Relaxed structures: SrPtAl6

In SrPtAl6, one Pt atom in 4 was replaced by Cu, Pd or Ag. All runs used one cell of 32 atoms, in which the atoms and the lattice relaxed.

SrPtAl6 (P4/mmm), relaxed in SG4 (VASP):
{"group": "P4/mmm", "cell": {"a": 4.298, "c": 8.521}, "sites": [["Al", "2h", 0.5, 0.5, 0.1502], ["Al", "4i", 0, 0.5, 0.3365], ["Pt", "1b", 0, 0, 0.5], ["Sr", "1a", 0, 0, 0]]}

SrPtAl6 (P4/mmm), relaxed in r2SCAN+SOC (our DFT code):
{"group": "P4/mmm", "cell": {"a": 4.327, "c": 8.518}, "sites": [["Al", "2h", 0.5, 0.5, 0.1516], ["Al", "4i", 0, 0.5, 0.3374], ["Pt", "1b", 0, 0, 0.5], ["Sr", "1a", 0, 0, 0]]}

Cu substituting for Pt in SrPtAl6 (P4/mmm), 1 in 4, relaxed in r2SCAN (our DFT code):
{"group": "I4/mmm", "cell": {"a": 8.651, "c": 16.953}, "sites": [["Al", "16m", 0.2496, 0.2496, 0.1738], ["Al", "16n", 0, 0.2476, 0.081], ["Al", "16n", 0, 0.2498, 0.4184], ["Cu", "2a", 0, 0, 0], ["Pt", "2b", 0, 0, 0.5], ["Pt", "4c", 0, 0.5, 0], ["Sr", "4d", 0, 0.5, 0.25], ["Sr", "4e", 0, 0, 0.2515]]}

Cu substituting for Pt in SrPtAl6 (P4/mmm), 1 in 4, relaxed in PBEsol (our DFT code):
{"group": "I4/mmm", "cell": {"a": 8.589, "c": 16.972}, "sites": [["Al", "16m", 0.2495, 0.2495, 0.1746], ["Al", "16n", 0, 0.2473, 0.0813], ["Al", "16n", 0, 0.2499, 0.4179], ["Cu", "2a", 0, 0, 0], ["Pt", "2b", 0, 0, 0.5], ["Pt", "4c", 0, 0.5, 0], ["Sr", "4d", 0, 0.5, 0.25], ["Sr", "4e", 0, 0, 0.2518]]}

Cu substituting for Pt in SrPtAl6 (P4/mmm), 1 in 4, relaxed in SG4 (VASP):
{"group": "I4/mmm", "cell": {"a": 8.587, "c": 16.957}, "sites": [["Al", "16m", 0.2495, 0.2495, 0.1745], ["Al", "16n", 0, 0.2476, 0.0812], ["Al", "16n", 0, 0.2499, 0.4181], ["Cu", "2a", 0, 0, 0], ["Pt", "2b", 0, 0, 0.5], ["Pt", "4c", 0, 0.5, 0], ["Sr", "4d", 0, 0.5, 0.25], ["Sr", "4e", 0, 0, 0.2517]]}

Cu substituting for Pt in SrPtAl6 (P4/mmm), 1 in 4, relaxed in r2SCAN+SOC (our DFT code):
{"group": "I4/mmm", "cell": {"a": 8.639, "c": 16.983}, "sites": [["Al", "16m", 0.2496, 0.2496, 0.1739], ["Al", "16n", 0, 0.248, 0.081], ["Al", "16n", 0, 0.2498, 0.4185], ["Cu", "2a", 0, 0, 0], ["Pt", "2b", 0, 0, 0.5], ["Pt", "4c", 0, 0.5, 0], ["Sr", "4d", 0, 0.5, 0.25], ["Sr", "4e", 0, 0, 0.2514]]}

Cu substituting for Pt in SrPtAl6 (P4/mmm), 1 in 4, relaxed in HSE06 (our DFT code):
{"group": "I4/mmm", "cell": {"a": 8.664, "c": 16.909}, "sites": [["Al", "16m", 0.2498, 0.2498, 0.174], ["Al", "16n", 0, 0.2487, 0.0811], ["Al", "16n", 0, 0.2496, 0.4185], ["Cu", "2a", 0, 0, 0], ["Pt", "2b", 0, 0, 0.5], ["Pt", "4c", 0, 0.5, 0], ["Sr", "4d", 0, 0.5, 0.25], ["Sr", "4e", 0, 0, 0.2512]]}

Pd substituting for Pt in SrPtAl6 (P4/mmm), 1 in 4, relaxed in r2SCAN (our DFT code):
{"group": "I4/mmm", "cell": {"a": 8.677, "c": 16.973}, "sites": [["Al", "16m", 0.2499, 0.2499, 0.174], ["Al", "16n", 0, 0.25, 0.4185], ["Al", "16n", 0, 0.2507, 0.0816], ["Pd", "2a", 0, 0, 0], ["Pt", "2b", 0, 0, 0.5], ["Pt", "4c", 0, 0.5, 0], ["Sr", "4d", 0, 0.5, 0.25], ["Sr", "4e", 0, 0, 0.25]]}

Pd substituting for Pt in SrPtAl6 (P4/mmm), 1 in 4, relaxed in PBEsol (our DFT code):
{"group": "I4/mmm", "cell": {"a": 8.601, "c": 17.044}, "sites": [["Al", "16m", 0.25, 0.25, 0.1748], ["Al", "16n", 0, 0.25, 0.418], ["Al", "16n", 0, 0.2503, 0.082], ["Pd", "2a", 0, 0, 0], ["Pt", "2b", 0, 0, 0.5], ["Pt", "4c", 0, 0.5, 0], ["Sr", "4d", 0, 0.5, 0.25], ["Sr", "4e", 0, 0, 0.2499]]}

Pd substituting for Pt in SrPtAl6 (P4/mmm), 1 in 4, relaxed in SG4 (VASP):
{"group": "I4/mmm", "cell": {"a": 8.597, "c": 17.029}, "sites": [["Al", "16m", 0.25, 0.25, 0.1748], ["Al", "16n", 0, 0.25, 0.4181], ["Al", "16n", 0, 0.2503, 0.0819], ["Pd", "2a", 0, 0, 0], ["Pt", "2b", 0, 0, 0.5], ["Pt", "4c", 0, 0.5, 0], ["Sr", "4d", 0, 0.5, 0.25], ["Sr", "4e", 0, 0, 0.25]]}

Pd substituting for Pt in SrPtAl6 (P4/mmm), 1 in 4, relaxed in r2SCAN+SOC (our DFT code):
{"group": "I4/mmm", "cell": {"a": 8.662, "c": 17.008}, "sites": [["Al", "16m", 0.25, 0.25, 0.1741], ["Al", "16n", 0, 0.2499, 0.4186], ["Al", "16n", 0, 0.2509, 0.0816], ["Pd", "2a", 0, 0, 0], ["Pt", "2b", 0, 0, 0.5], ["Pt", "4c", 0, 0.5, 0], ["Sr", "4d", 0, 0.5, 0.25], ["Sr", "4e", 0, 0, 0.2499]]}

Pd substituting for Pt in SrPtAl6 (P4/mmm), 1 in 4, relaxed in HSE06 (our DFT code):
{"group": "I4/mmm", "cell": {"a": 8.687, "c": 16.913}, "sites": [["Al", "16m", 0.2499, 0.2499, 0.174], ["Al", "16n", 0, 0.25, 0.4186], ["Al", "16n", 0, 0.2509, 0.0815], ["Pd", "2a", 0, 0, 0], ["Pt", "2b", 0, 0, 0.5], ["Pt", "4c", 0, 0.5, 0], ["Sr", "4d", 0, 0.5, 0.25], ["Sr", "4e", 0, 0, 0.25]]}

Ag substituting for Pt in SrPtAl6 (P4/mmm), 1 in 4, relaxed in r2SCAN (our DFT code):
{"group": "I4/mmm", "cell": {"a": 8.709, "c": 16.997}, "sites": [["Ag", "2a", 0, 0, 0], ["Al", "16m", 0.2496, 0.2496, 0.3261], ["Al", "16n", 0, 0.2492, 0.4186], ["Al", "16n", 0, 0.2576, 0.0833], ["Pt", "2b", 0, 0, 0.5], ["Pt", "4c", 0, 0.5, 0], ["Sr", "4d", 0, 0.5, 0.25], ["Sr", "4e", 0, 0, 0.249]]}

Ag substituting for Pt in SrPtAl6 (P4/mmm), 1 in 4, relaxed in PBEsol (our DFT code):
{"group": "I4/mmm", "cell": {"a": 8.641, "c": 17.024}, "sites": [["Ag", "2a", 0, 0, 0], ["Al", "16m", 0.2494, 0.2494, 0.3253], ["Al", "16n", 0, 0.2492, 0.4181], ["Al", "16n", 0, 0.2567, 0.0838], ["Pt", "2b", 0, 0, 0.5], ["Pt", "4c", 0, 0.5, 0], ["Sr", "4d", 0, 0.5, 0.25], ["Sr", "4e", 0, 0, 0.2491]]}

Ag substituting for Pt in SrPtAl6 (P4/mmm), 1 in 4, relaxed in SG4 (VASP):
{"group": "I4/mmm", "cell": {"a": 8.638, "c": 17.004}, "sites": [["Ag", "2a", 0, 0, 0], ["Al", "16m", 0.2494, 0.2494, 0.3253], ["Al", "16n", 0, 0.2492, 0.4183], ["Al", "16n", 0, 0.2566, 0.0837], ["Pt", "2b", 0, 0, 0.5], ["Pt", "4c", 0, 0.5, 0], ["Sr", "4d", 0, 0.5, 0.25], ["Sr", "4e", 0, 0, 0.2491]]}

Ag substituting for Pt in SrPtAl6 (P4/mmm), 1 in 4, relaxed in r2SCAN+SOC (our DFT code):
{"group": "I4/mmm", "cell": {"a": 8.695, "c": 17.025}, "sites": [["Ag", "2a", 0, 0, 0], ["Al", "16m", 0.2495, 0.2495, 0.326], ["Al", "16n", 0, 0.2491, 0.4186], ["Al", "16n", 0, 0.2577, 0.0834], ["Pt", "2b", 0, 0, 0.5], ["Pt", "4c", 0, 0.5, 0], ["Sr", "4d", 0, 0.5, 0.25], ["Sr", "4e", 0, 0, 0.2489]]}

Ag substituting for Pt in SrPtAl6 (P4/mmm), 1 in 4, relaxed in HSE06 (our DFT code):
{"group": "I4/mmm", "cell": {"a": 8.722, "c": 16.944}, "sites": [["Ag", "2a", 0, 0, 0], ["Al", "16m", 0.2495, 0.2495, 0.326], ["Al", "16n", 0, 0.2493, 0.4187], ["Al", "16n", 0, 0.2585, 0.0834], ["Pt", "2b", 0, 0, 0.5], ["Pt", "4c", 0, 0.5, 0], ["Sr", "4d", 0, 0.5, 0.25], ["Sr", "4e", 0, 0, 0.249]]}
